Relaxed structures: Ge3Si3N8

One point defect at a time was put into Ge3Si3N8: N vacancy (next to 3 Si); Si-on-Ge antisite. The perfect cell has 28 atoms. Its lattice was held, and the atoms relaxed.

A neutral N vacancy (next to 3 Si) in Ge3Si3N8 (P-6), 28-atom cell, spin-polarized, relaxed in PBEsol (VASP):
{"group": "P-6", "cell": {"a": 7.833, "c": 5.988}, "sites": [["Ge", "6l", 0.3986, 0.2257, 0.2492], ["N", "1d", "1/3", "2/3", 0.5], ["N", "2i", "2/3", "1/3", 0.2495], ["N", "3j", 0.3101, 0.2916, 0], ["N", "3k", 0.312, 0.2918, 0.5], ["N", "6l", 0.0446, 0.3529, 0.2493], ["Si", "3j", 0.1842, 0.4248, 0], ["Si", "3k", 0.1772, 0.4124, 0.5]]}

A neutral Si-on-Ge antisite in Ge3Si3N8 (P-6), 28-atom cell, relaxed in PBEsol (VASP):
28
Lattice="0 0 -5.9881 3.9167 -6.7839 0 -3.9167 -6.7839 0" pbc="T T T"
N 2.611 -8.811 -5.976
Si 1.366 -5.593 -5.986
Si -1.613 -5.194 -5.973
N -0.002 -4.518 -5.978
Si 0.258 -2.791 -5.979
N -1.497 -6.944 -5.922
Ge -0.25 -10.827 -4.491
N -0.069 -8.995 -4.491
Ge 1.655 -8.34 -4.491
Si -1.462 -7.948 -4.491
N 1.383 -6.509 -4.491
N -2.426 -4.7 -4.491
N 1.084 -2.284 -4.491
N -1.497 -6.944 -3.06
N -1.106 -11.416 -2.993
N 2.611 -8.811 -3.006
Si 1.366 -5.593 -2.996
Si -1.613 -5.194 -3.009
N -0.002 -4.518 -3.004
Si 0.258 -2.791 -3.003
Ge -0.222 -10.869 -1.497
N 0.019 -9.055 -1.497
Ge 1.701 -8.341 -1.497
Ge -1.436 -7.937 -1.497
N 1.364 -6.514 -1.497
N -2.411 -4.771 -1.497
N 1.037 -2.323 -1.497
N -1.106 -11.416 -0.001
